Relaxed structures: Nb3Au

In Nb3Au, a fraction x of the Au atoms was replaced by Pd. Every composition used one cell of 8 atoms with 2 of these sites, and the atoms and the lattice relaxed.

Nb3Au (Pm-3n), relaxed in optPBE-vdW (VASP):
{"group": "Pm-3n", "cell": {"a": 5.245}, "sites": [["Au", "2a", 0, 0, 0], ["Nb", "6c", 0, 0.5, 0.25]]}

Nb6PdAu (Pm-3), relaxed in PBEsol (Quantum ESPRESSO):
{"group": "Pm-3", "cell": {"a": 5.152}, "sites": [["Au", "1b", 0.5, 0.5, 0.5], ["Nb", "6f", 0, 0.5, 0.2472], ["Pd", "1a", 0, 0, 0]]}

Nb6PdAu (Pm-3), relaxed in optPBE-vdW (VASP):
{"group": "Pm-3", "cell": {"a": 5.223}, "sites": [["Au", "1b", 0.5, 0.5, 0.5], ["Nb", "6f", 0, 0.5, 0.2472], ["Pd", "1a", 0, 0, 0]]}

Nb6PdAu (Pm-3), relaxed in LDA (ABINIT):
{"group": "Pm-3", "cell": {"a": 5.12}, "sites": [["Au", "1b", 0.5, 0.5, 0.5], ["Nb", "6f", 0, 0.5, 0.2473], ["Pd", "1a", 0, 0, 0]]}

Nb3Pd (Pm-3n), relaxed in optPBE-vdW (VASP):
{"group": "Pm-3n", "cell": {"a": 5.2}, "sites": [["Nb", "6c", 0, 0.5, 0.25], ["Pd", "2a", 0, 0, 0]]}

Nb3Pd (Pm-3n), relaxed in LDA (ABINIT):
{"group": "Pm-3n", "cell": {"a": 5.098}, "sites": [["Nb", "6c", 0, 0.5, 0.25], ["Pd", "2a", 0, 0, 0]]}
